Tetragonal Ga4PBiSb2 from first principles

This crystal was built from Ga4AsBi3 (P-43m) by replacing As by P, then replacing 66.7% of the Bi by Sb in an ordered pattern.

How was it computed?
r2SCAN: meta-GGA DFT (VASP), gave the structure
PBEsol: plane-wave DFT (VASP), relaxed for itself
PET-OMat-S: machine-learned potential, relaxed for itself

Computing times, on virtual CPUs of a shared Intel Xeon server
Method | k-points | One run
r2SCAN (VASP) | 6×6×6 | 3 min on 2 CPUs
PBEsol (VASP) | 6×6×6 | 2.4 min on 1 CPU
rMS-RPBEl (VASP) | 6×6×6 | 3.8 min on 2 CPUs
HSE06 (VASP) | 6×6×6 | 25 min on 16 CPUs
PET-OMat-S | n/a | under 1 s on 1 CPU
One run is the wall time to compute the 8-atom cell from scratch, at fixed geometry with those k-points, plus any analysis of its bands, orbitals and charges, which differs between methods. HSE06 (VASP) takes its exact exchange from every second k-point along each axis.

The formation energy's elemental references include orthorhombic P. The density of states is a broadened average over interpolated bands, and can be 20% or more from the value at the Fermi level itself.

Where are the atoms?
The crystal is tetragonal (P-42m). Its primitive cell in fractional coordinates:
a, b, c = 6.025, 6.025, 5.99 Å; α, β, γ = 90°, 90°, 90°
Ga 0.2326 0.2326 0.2391
Ga 0.2326 0.7674 0.7609
Ga 0.7674 0.7674 0.2391
Ga 0.7674 0.2326 0.7609
P 0 0 0
Sb 0 0.5 0.5
Sb 0.5 0 0.5
Bi 0.5 0.5 0

What is known of its stability?
At 0 K, PBEsol finds no imaginary vibration at the zone centre. Its r2SCAN energy of mixing from Ga4PBi3 and Ga4PSb3 in the P-43m structure is +5 meV/atom.

What does the calculation predict?
Property | Method and value
Formation energy (eV/atom) | r2SCAN gives −0.185, PBEsol gives −0.089, PET-OMat-S gives −0.109
Volume per atom (Å³) | r2SCAN gives 27.18, PBEsol gives 26.92, PET-OMat-S gives 28.40
Bulk modulus (GPa) | r2SCAN gives 56, PBEsol gives 54, PET-OMat-S gives 46
Density of states within 0.4 eV of E_F (states/eV per atom) | r2SCAN gives 0.05, PBEsol gives 0.08
Shear modulus (GPa) | r2SCAN gives 35, PBEsol gives 31, PET-OMat-S gives 28
Debye temperature from elasticity (K) | r2SCAN gives 268, PBEsol gives 253, PET-OMat-S gives 244

It has no band gap in r2SCAN.